Relaxed structures: Sr3Cd2P4

Films of Sr3Cd2P4 with (010) faces were cut to different thicknesses. Each has the bulk's composition, and bare surfaces. Indices refer to the conventional cell of the ordered crystal (C2/m). The in-plane lattice was held at the bulk's, and all atoms relaxed.

Sr3Cd2P4 (C2/m), relaxed in r2SCAN:
{"group": "C2/m", "cell": {"a": 16.064, "b": 4.359, "c": 6.909, "beta": 112.32}, "sites": [["Cd", "4i", 0.168, 0.5, 0.9726], ["P", "4i", 0.0031, 0.5, 0.6664], ["P", "4i", 0.2073, 0, 0.2033], ["Sr", "2a", 0, 0, 0], ["Sr", "4i", 0.1419, 0, 0.5696]]}

Sr3Cd2P4 (C2/m), relaxed in r2SCAN+D3(BJ)-ATM:
{"group": "C2/m", "cell": {"a": 15.978, "b": 4.338, "c": 6.869, "beta": 112.27}, "sites": [["Cd", "4i", 0.1677, 0.5, 0.9731], ["P", "4i", 0.0028, 0.5, 0.6668], ["P", "4i", 0.2075, 0, 0.2046], ["Sr", "2a", 0, 0, 0], ["Sr", "4i", 0.1419, 0, 0.5701]]}

The (010) surface of Sr3Cd2P4 (C2/m), 4.3 Å film, relaxed in r2SCAN:
18
Lattice="14.8819 0.0297 0 -0.389 6.8995 0 0 0 15.1495" pbc="T T F"
P 4.203 3.297 6.412
P 10.29 3.632 6.412
Sr 7.246 3.465 6.483
Sr 9.846 0.652 6.575
Cd 2.286 1.584 6.624
Cd 12.207 5.345 6.624
Sr 4.647 6.277 6.575
P -0.063 2.387 7.138
P 14.556 4.542 7.138
P 7.31 1.078 8.011
P 7.183 5.851 8.011
Cd 4.96 1.88 8.526
Cd 9.533 5.049 8.526
Sr 12.282 2.842 8.575
Sr 2.211 4.087 8.575
Sr 0 0 8.667
P 3.044 0.168 8.738
P 11.449 6.761 8.738

The (010) surface of Sr3Cd2P4 (C2/m), 4.3 Å film, relaxed in PBEsol:
18
Lattice="14.6973 0.003 0 -0.3963 6.8119 0 0 0 15.1495" pbc="T T F"
P 4.141 3.248 6.409
P 10.16 3.567 6.409
Sr 7.15 3.407 6.472
Sr 9.73 0.611 6.576
Cd 2.248 1.533 6.635
Cd 12.053 5.282 6.635
Sr 4.571 6.204 6.576
P -0.084 2.343 7.126
P 14.385 4.472 7.126
P 7.235 1.065 8.023
P 7.066 5.75 8.023
Cd 4.902 1.874 8.515
Cd 9.399 4.941 8.515
Sr 12.118 2.8 8.574
Sr 2.183 4.015 8.574
Sr 0 0 8.678
P 3.01 0.159 8.741
P 11.291 6.655 8.741

The (010) surface of Sr3Cd2P4 (C2/m), 4.3 Å film, relaxed in r2SCAN+D3(BJ)-ATM:
18
Lattice="14.8088 0.0249 0 -0.3892 6.8585 0 0 0 15.1495" pbc="T T F"
P 4.174 3.266 6.392
Sr 7.21 3.442 6.443
P 10.246 3.617 6.392
Sr 9.812 0.633 6.562
Cd 2.257 1.559 6.627
Cd 12.163 5.324 6.627
Sr 4.608 6.251 6.562
P -0.086 2.363 7.137
P 14.506 4.52 7.137
P 7.296 1.078 8.013
P 7.124 5.805 8.013
Cd 4.953 1.882 8.522
Cd 9.467 5.001 8.522
Sr 12.207 2.834 8.587
Sr 2.213 4.05 8.587
Sr 0 0 8.707
P 3.036 0.176 8.758
P 11.383 6.708 8.758

The (010) surface of Sr3Cd2P4 (C2/m), 6.4 Å film, relaxed in r2SCAN (doubtful: the cells may differ in a second way, such as a distortion that only some of them made, so their differences needn't come from the stated change):
27
Lattice="14.8819 0.0297 0 -0.389 6.8995 0 0 0 17.2989" pbc="T T F"
Sr 7.246 3.465 6.147
P 10.19 3.362 6.274
P 4.303 3.568 6.274
Cd 2.474 1.892 6.668
Cd 12.019 5.037 6.668
Sr 9.577 0.281 6.812
P -0.022 2.418 6.826
P 14.515 4.511 6.826
Sr 4.916 6.649 6.812
Sr 0 0 8.649
P 3.08 0.261 8.649
P 7.325 1.503 8.649
Sr 12.459 2.639 8.649
Cd 5.218 3.188 8.649
Cd 9.275 3.741 8.649
Sr 2.034 4.29 8.649
P 7.168 5.427 8.649
P 11.413 6.668 8.649
Sr 9.577 0.281 10.486
P -0.022 2.418 10.473
P 14.515 4.511 10.473
Sr 4.916 6.649 10.486
Cd 2.474 1.892 10.631
Cd 12.019 5.037 10.631
P 10.19 3.362 11.025
P 4.303 3.568 11.025
Sr 7.246 3.465 11.152

The (010) surface of Sr3Cd2P4 (C2/m), 6.4 Å film, relaxed in PBEsol (doubtful: the cells may differ in a second way, such as a distortion that only some of them made, so their differences needn't come from the stated change):
27
Lattice="14.6973 0.003 0 -0.3963 6.8119 0 0 0 17.2989" pbc="T T F"
Sr 7.15 3.407 6.172
P 10.058 3.31 6.29
P 4.243 3.505 6.29
Cd 2.428 1.84 6.681
Cd 11.873 4.975 6.681
Sr 9.457 0.251 6.817
Sr 4.844 6.564 6.817
P -0.043 2.372 6.853
P 14.344 4.443 6.853
Sr 0 0 8.649
P 3.051 0.249 8.649
P 7.241 1.45 8.649
Sr 12.283 2.599 8.649
Cd 5.149 3.116 8.649
Cd 9.152 3.699 8.649
Sr 2.018 4.216 8.649
P 7.06 5.365 8.649
P 11.25 6.566 8.649
P -0.043 2.372 10.446
P 14.344 4.443 10.446
Sr 9.457 0.251 10.482
Sr 4.844 6.564 10.482
Cd 2.428 1.84 10.618
Cd 11.873 4.975 10.618
P 10.058 3.31 11.009
P 4.243 3.505 11.009
Sr 7.15 3.407 11.127

The (010) surface of Sr3Cd2P4 (C2/m), 6.4 Å film, relaxed in r2SCAN+D3(BJ)-ATM (doubtful: the cells may differ in a second way, such as a distortion that only some of them made, so their differences needn't come from the stated change):
27
Lattice="14.8088 0.0249 0 -0.3892 6.8585 0 0 0 17.2989" pbc="T T F"
Sr 7.21 3.442 6.145
P 10.145 3.35 6.275
P 4.274 3.534 6.275
Cd 2.447 1.861 6.66
Cd 11.973 5.022 6.66
Sr 9.532 0.271 6.809
P -0.041 2.395 6.816
P 14.46 4.488 6.816
Sr 4.887 6.613 6.809
Sr 0 0 8.649
P 3.066 0.254 8.649
P 7.297 1.49 8.649
Sr 12.39 2.635 8.649
Cd 5.193 3.158 8.649
Cd 9.226 3.725 8.649
Sr 2.03 4.249 8.649
P 7.123 5.393 8.649
P 11.354 6.629 8.649
Sr 9.532 0.271 10.49
P -0.041 2.395 10.483
P 14.46 4.488 10.483
Sr 4.887 6.613 10.49
Cd 2.447 1.861 10.639
Cd 11.973 5.022 10.639
P 10.145 3.35 11.024
P 4.274 3.534 11.024
Sr 7.21 3.442 11.154

The (010) surface of Sr3Cd2P4 (C2/m), 8.6 Å film, relaxed in r2SCAN:
36
Lattice="14.8819 0.0297 0 -0.389 6.8995 0 0 0 19.4484" pbc="T T F"
P 4.333 3.274 6.25
P 10.16 3.655 6.25
Cd 2.272 1.868 6.336
Cd 12.221 5.061 6.336
Sr 7.246 3.465 6.486
Sr 9.835 0.563 6.633
Sr 4.657 6.366 6.633
P -0.125 2.365 6.71
P 14.618 4.565 6.71
Sr 0 0 8.449
P 7.343 1.132 8.361
P 7.15 5.797 8.361
P 3.048 0.131 8.587
Cd 4.804 2.227 8.577
Cd 9.689 4.702 8.577
P 11.445 6.798 8.587
Sr 12.647 2.937 8.783
Sr 1.846 3.993 8.783
Sr 9.482 0.558 10.666
Sr 5.011 6.371 10.666
Cd 2.443 1.238 10.871
P 4.199 3.334 10.861
P 10.294 3.596 10.861
Cd 12.05 5.692 10.871
Sr 7.246 3.465 10.999
P -0.097 2.333 11.087
P 14.59 4.596 11.087
P 7.372 1.1 12.739
P 7.121 5.829 12.739
Sr 12.293 2.931 12.816
Sr 2.2 3.998 12.816
Sr 0 0 12.963
Cd 4.974 1.597 13.113
Cd 9.519 5.333 13.113
P 2.913 0.19 13.198
P 11.58 6.739 13.198

The (010) surface of Sr3Cd2P4 (C2/m), 8.6 Å film, relaxed in PBEsol:
36
Lattice="14.6973 0.003 0 -0.3963 6.8119 0 0 0 19.4484" pbc="T T F"
P 4.26 3.229 6.309
P 10.041 3.586 6.309
Cd 2.246 1.759 6.429
Cd 12.055 5.056 6.429
Sr 7.15 3.407 6.526
Sr 9.685 0.524 6.662
Sr 4.616 6.291 6.662
P 14.557 2.327 6.751
P -0.256 4.488 6.751
P 7.258 1.118 8.409
P 7.043 5.697 8.409
Sr 0 0 8.5
P 3.014 0.118 8.583
Cd 4.764 2.188 8.605
Cd 9.537 4.626 8.605
P 11.287 6.697 8.583
Sr 12.46 2.885 8.774
Sr 1.841 3.93 8.774
Sr 9.388 0.525 10.675
Sr 4.913 6.29 10.675
Cd 2.387 1.219 10.844
Cd 11.914 5.596 10.844
P 4.137 3.29 10.866
Sr 7.15 3.407 10.948
P 10.164 3.525 10.866
P -0.107 2.289 11.04
P 14.408 4.526 11.04
P 7.29 1.083 12.697
P 7.011 5.731 12.697
Sr 12.162 2.886 12.786
Sr 2.139 3.929 12.786
Sr 0 0 12.923
Cd 4.905 1.649 13.02
Cd 9.396 5.166 13.02
P 2.89 0.178 13.139
P 11.411 6.637 13.139

The (010) surface of Sr3Cd2P4 (C2/m), 8.6 Å film, relaxed in r2SCAN+D3(BJ)-ATM:
36
Lattice="14.8088 0.0249 0 -0.3892 6.8585 0 0 0 19.4484" pbc="T T F"
P 4.303 3.244 6.254
P 10.117 3.64 6.254
Cd 2.25 1.824 6.357
Cd 12.169 5.059 6.357
Sr 7.21 3.442 6.481
Sr 9.788 0.554 6.632
Sr 4.632 6.329 6.632
P 14.667 2.368 6.712
P -0.247 4.515 6.712
P 7.316 1.129 8.376
P 7.104 5.754 8.376
Sr 0 0 8.473
P 3.036 0.124 8.592
Cd 4.79 2.213 8.582
Cd 9.63 4.67 8.582
P 11.384 6.76 8.592
Sr 12.575 2.921 8.779
Sr 1.844 3.963 8.779
Sr 9.443 0.546 10.669
Sr 4.977 6.337 10.669
Cd 2.42 1.228 10.867
P 4.174 3.318 10.856
P 10.246 3.566 10.856
Cd 12 5.655 10.867
Sr 7.21 3.442 10.976
P -0.106 2.312 11.073
P 14.526 4.571 11.073
P 7.352 1.098 12.737
P 7.068 5.785 12.737
Sr 12.231 2.912 12.817
Sr 2.189 3.971 12.817
Sr 0 0 12.967
Cd 4.959 1.618 13.092
Cd 9.46 5.266 13.092
P 2.907 0.198 13.194
P 11.513 6.685 13.194
